Relaxed structures: CoSi2

The outermost plane of Si on both faces of a (111) film of CoSi2 was replaced by V, Cu or Ta. The film has 12 atoms in its cell. They relaxed, at the in-plane lattice that an earlier step gave it.

A (111) film of CoSi2, about 12 Å thick, relaxed in PBEsol (VASP):
12
Lattice="3.7564 0 0 -1.8782 3.2531 0 0 0 23.7363" pbc="T T F"
Si 0 0 6.637
Co 1.878 1.084 7.291
Si 0 2.169 8.048
Si 1.878 1.084 9.578
Co 0 2.169 10.352
Si 0 0 11.08
Si 0 2.169 12.656
Co 0 0 13.384
Si 1.878 1.084 14.158
Si 0 0 15.688
Co 1.878 1.084 16.445
Si 0 2.169 17.1

A (111) film of CoSi2, about 12 Å thick, with V for the outermost Si, spin-polarized, relaxed in PBEsol (VASP):
12
Lattice="3.7564 0 0 -1.8782 3.2531 0 0 0 23.4533" pbc="T T F"
V 0 0 6.367
Co 1.878 1.084 7.137
Si 0 2.169 7.859
Si 1.878 1.084 9.436
Co 0 2.169 10.191
Si 0 0 10.958
Si 0 2.169 12.495
Co 0 0 13.263
Si 1.878 1.084 14.017
Si 0 0 15.594
Co 1.878 1.084 16.316
V 0 2.169 17.086

A (111) film of CoSi2, about 12 Å thick, with Cu for the outermost Si, relaxed in PBEsol (VASP):
12
Lattice="3.7564 0 0 -1.8782 3.2531 0 0 0 23.4533" pbc="T T F"
Cu 0 0 6.414
Co 1.878 1.084 7.227
Si 0 2.169 7.854
Si 1.878 1.084 9.446
Co 0 2.169 10.184
Si 0 0 10.963
Si 0 2.169 12.49
Co 0 0 13.269
Si 1.878 1.084 14.008
Si 0 0 15.6
Co 1.878 1.084 16.226
Cu 0 2.169 17.04

A (111) film of CoSi2, about 12 Å thick, with Ta for the outermost Si, relaxed in PBEsol (VASP):
12
Lattice="3.7564 0 0 -1.8782 3.2531 0 0 0 23.4533" pbc="T T F"
Ta 0 0 6.162
Co 1.878 1.084 7.122
Si 0 2.169 7.881
Si 1.878 1.084 9.428
Co 0 2.169 10.2
Si 0 0 10.948
Si 0 2.169 12.505
Co 0 0 13.253
Si 1.878 1.084 14.026
Si 0 0 15.572
Co 1.878 1.084 16.331
Ta 0 2.169 17.291
